Relaxed structures: PdCu4Zn5

The outermost plane of Zn on both faces of a (110) film of PdCu4Zn5 was replaced by Mg, Al or Cd. The film has 40 atoms in its cell. They relaxed, at the in-plane lattice that an earlier step gave it.

A (110) film of PdCu4Zn5, about 8 Å thick, relaxed in PBEsol:
40
Lattice="14.4885 0 0 0 4.1696 0 0 0 19.2544" pbc="T T F"
Zn 4.436 0 6.236
Zn 7.244 0 6.16
Zn 10.052 0 6.236
Zn 1.54 0 6.383
Zn 12.948 0 6.383
Cu 5.87 2.085 6.616
Cu 8.619 2.085 6.616
Pd 0 2.085 6.657
Cu 3.057 2.085 6.655
Cu 11.432 2.085 6.655
Cu 5.879 0 8.32
Cu 8.61 0 8.32
Cu 3.078 0 8.396
Cu 11.41 0 8.396
Pd 0 0 8.578
Zn 1.623 2.085 8.684
Zn 12.866 2.085 8.684
Zn 4.483 2.085 8.754
Zn 7.244 2.085 8.758
Zn 10.005 2.085 8.754
Zn 4.483 0 10.501
Zn 7.244 0 10.497
Zn 10.005 0 10.501
Zn 1.623 0 10.57
Zn 12.866 0 10.57
Pd 0 2.085 10.676
Cu 3.078 2.085 10.859
Cu 5.879 2.085 10.935
Cu 8.61 2.085 10.935
Cu 11.41 2.085 10.859
Pd 0 0 12.597
Cu 3.057 0 12.6
Cu 5.87 0 12.638
Cu 8.619 0 12.638
Cu 11.432 0 12.6
Zn 1.54 2.085 12.871
Zn 12.948 2.085 12.871
Zn 4.436 2.085 13.019
Zn 10.052 2.085 13.019
Zn 7.244 2.085 13.095

A (110) film of PdCu4Zn5, about 8 Å thick, with Mg for the outermost Zn, relaxed in PBEsol:
40
Lattice="14.4885 0 0 0 4.1696 0 0 0 19.9337" pbc="T T F"
Mg 4.252 0 6.221
Mg 10.237 0 6.221
Mg 7.244 0 6.353
Zn 1.409 0 6.585
Zn 13.08 0 6.585
Pd 0 2.085 7.013
Cu 2.8 2.085 6.998
Cu 11.689 2.085 6.998
Cu 5.72 2.085 7.086
Cu 8.769 2.085 7.086
Cu 2.993 0 8.59
Cu 11.496 0 8.59
Cu 5.782 0 8.664
Cu 8.707 0 8.664
Pd 0 0 8.873
Zn 1.593 2.085 9.102
Zn 4.335 2.085 9.121
Zn 7.244 2.085 9.098
Zn 10.153 2.085 9.121
Zn 12.896 2.085 9.102
Zn 1.593 0 10.832
Zn 4.335 0 10.812
Zn 7.244 0 10.836
Zn 10.153 0 10.812
Zn 12.896 0 10.832
Pd 0 2.085 11.061
Cu 2.993 2.085 11.343
Cu 5.782 2.085 11.27
Cu 8.707 2.085 11.27
Cu 11.496 2.085 11.343
Cu 5.72 0 12.848
Cu 8.769 0 12.848
Pd 0 0 12.92
Cu 2.8 0 12.935
Cu 11.689 0 12.935
Zn 1.409 2.085 13.349
Zn 13.08 2.085 13.349
Mg 7.244 2.085 13.581
Mg 4.252 2.085 13.713
Mg 10.237 2.085 13.713

A (110) film of PdCu4Zn5, about 8 Å thick, with Al for the outermost Zn, relaxed in PBEsol:
40
Lattice="14.4885 0 0 0 4.1696 0 0 0 19.9337" pbc="T T F"
Cu 5.808 2.085 6.607
Cu 8.681 2.085 6.607
Zn 1.551 0 6.809
Al 4.41 0 6.782
Al 7.244 0 6.765
Al 10.079 0 6.782
Zn 12.937 0 6.809
Cu 2.993 2.085 6.825
Cu 11.495 2.085 6.825
Pd 0 2.085 6.95
Zn 7.244 2.085 8.686
Zn 4.502 2.085 8.786
Zn 9.986 2.085 8.786
Zn 1.602 2.085 8.916
Zn 12.886 2.085 8.916
Pd 0 0 8.967
Cu 3.116 0 9.028
Cu 11.373 0 9.028
Cu 5.901 0 9.061
Cu 8.588 0 9.061
Cu 3.116 2.085 10.905
Cu 5.901 2.085 10.873
Cu 8.588 2.085 10.873
Cu 11.373 2.085 10.905
Zn 1.602 0 11.018
Zn 12.886 0 11.018
Pd 0 2.085 10.967
Zn 4.502 0 11.148
Zn 9.986 0 11.148
Zn 7.244 0 11.247
Pd 0 0 12.984
Cu 2.993 0 13.109
Cu 11.495 0 13.109
Zn 1.551 2.085 13.125
Zn 12.937 2.085 13.125
Al 4.41 2.085 13.152
Al 7.244 2.085 13.168
Al 10.079 2.085 13.152
Cu 5.808 0 13.327
Cu 8.681 0 13.327

A (110) film of PdCu4Zn5, about 8 Å thick, with Cd for the outermost Zn, relaxed in PBEsol:
40
Lattice="14.4885 0 0 0 4.1696 0 0 0 19.9337" pbc="T T F"
Cd 4.308 0 6.234
Cd 7.244 0 6.224
Cd 10.181 0 6.234
Zn 1.426 0 6.597
Zn 13.063 0 6.597
Pd 0 2.085 7.016
Cu 2.833 2.085 6.987
Cu 11.656 2.085 6.987
Cu 5.797 2.085 7.062
Cu 8.692 2.085 7.062
Cu 3.014 0 8.628
Cu 11.474 0 8.628
Cu 5.821 0 8.657
Cu 8.668 0 8.657
Pd 0 0 8.883
Zn 1.602 2.085 9.087
Zn 4.379 2.085 9.118
Zn 7.244 2.085 9.126
Zn 10.109 2.085 9.118
Zn 12.886 2.085 9.087
Zn 1.602 0 10.847
Zn 4.379 0 10.816
Zn 7.244 0 10.808
Zn 10.109 0 10.816
Zn 12.886 0 10.847
Pd 0 2.085 11.05
Cu 3.014 2.085 11.306
Cu 5.821 2.085 11.276
Cu 8.668 2.085 11.276
Cu 11.474 2.085 11.306
Pd 0 0 12.918
Cu 2.833 0 12.947
Cu 5.797 0 12.872
Cu 8.692 0 12.872
Cu 11.656 0 12.947
Zn 1.426 2.085 13.337
Zn 13.063 2.085 13.337
Cd 4.308 2.085 13.7
Cd 7.244 2.085 13.71
Cd 10.181 2.085 13.7
